Triclinic SrAu2AlF8 from first principles

SrAu2AlF8 was derived from SrAg2AlF8 (P-1) by replacing Ag by Au.

Structure relaxed by PBEsol in the program VASP.

Computing times, on virtual CPUs of a shared Intel Xeon server
Method | k-points | One run
PBEsol (VASP) | 7×6×5 | not given
r2SCAN (GPAW) | 7×6×5 | 5.3 min on 8 CPUs
MGGAC (VASP) | 7×6×5 | not given
One run is the wall time to compute the 12-atom cell from scratch, at fixed geometry with those k-points, plus any analysis of its bands, orbitals and charges, which differs between methods.

The cell's proportions changed by 43% as it relaxed. A machine-learned potential finds that this structure, once disturbed, distorts and gains at least 6 meV per atom. The density of states is a broadened average over interpolated bands, and can be 20% or more from the value at the Fermi level itself.

Triclinic, P-1 (No. 2), with a = 5.465 Å, b = 5.507 Å, c = 6.478 Å, α = 69.8°, β = 87.7°, γ = 85.4°
F 2i (0.018, 0.253, 0.238), 2i (0.131, 0.196, 0.631), 2i (0.687, 0.121, 0.562), 2i (0.396, 0.709, 0.057)
Al 1b (0, 0, 1/2)
Sr 1a (0, 0, 0)
Au 2i (0.530, 0.426, 0.321)

Property | PBEsol
Formation energy (eV/atom) | −2.376
Volume per atom (Å³) | 15.20
Density of states within 0.4 eV of E_F (states/eV per atom) | 0.20

It has no band gap in PBEsol, and the states at the Fermi level are mainly Au d and F p. The hybrid HSE06 in the program VASP has no result, as it failed a test of convergence. The machine-learned potential SevenNet-0 has no result, as it relaxes the crystal to another structure.